Relaxed structures: CdSO4

In CdSO4, a fraction x of the S atoms was replaced by Se. Every composition used one cell of 12 atoms with 2 of these sites, and the atoms and the lattice relaxed.

CdSeO4 (Pmn21), relaxed in PBE (VASP):
{"group": "Pmn2_1", "cell": {"a": 6.649, "b": 5.109, "c": 5.119}, "sites": [["Cd", "2a", 0, 0.0961, 0.2801], ["O", "2a", 0, 0.3431, 0.6557], ["O", "2a", 0, 0.6943, 0.0532], ["O", "4b", 0.1973, 0.8157, 0.5884], ["Se", "2a", 0, 0.6592, 0.7298]]}
